Computed properties of Sc2PdCu2 (P4/mbm)

The starting structure is a calculated one from the Alexandria database (agm003013281).

We optimised the atoms and lattice with plane-wave r2SCAN in our DFT code, keeping the symmetry. We then ran the hybrid HSE06 (our DFT code) on the result. For comparison we relaxed it with PBEsol (our DFT code) and the machine-learned potential PET-OMat-S.

Computing times, on virtual CPUs of a shared AMD EPYC server
Method | k-points | One run
r2SCAN (our DFT code) | 5×5×10 | 50 s on 1 CPU
r2SCAN (VASP) | 5×5×10 | not given
PBEsol (our DFT code) | 5×5×10 | 33 s on 1 CPU
r2SCAN+rVV10 (our DFT code) | 5×5×10 | 40 s on 1 CPU
HSE06 (our DFT code) | 5×5×10 | 49 s on 8 CPUs
HSEsol (our DFT code) | 5×5×10 | 43 s on 8 CPUs
PET-OMat-S | n/a | under 1 s on 1 CPU
One run is the wall time to compute the 10-atom cell from scratch, at fixed geometry with those k-points, plus any analysis of its bands, orbitals and charges, which differs between methods.

HSE06 tends to make a metal's bands too wide and its moments too large, so a GGA is often nearer to measurement. The density of states is a broadened average over interpolated bands, and can be 20% or more from the value at the Fermi level itself.

The crystal is tetragonal, P4/mbm (No. 127), with a = 6.896 Å, c = 3.478 Å. Its sites are Sc 4g (0.322, 0.178, 0); Cu 4h (0.123, 0.377, 1/2); Pd 2b (0, 0, 1/2).

At 0 K, PBEsol finds it unstable against strain.

Method | Formation energy (eV/atom) | Volume per atom (Å³) | Density of states at E_F (states/eV per atom)
r2SCAN | −0.430 | 16.54 | 0.76
HSE06 | n/a | n/a | 0.61
PBEsol | −0.415 | 16.14 | 0.82
PET-OMat-S | −0.423 | 16.82 | n/a

It has no band gap in r2SCAN. It has none in HSE06 or HSEsol either.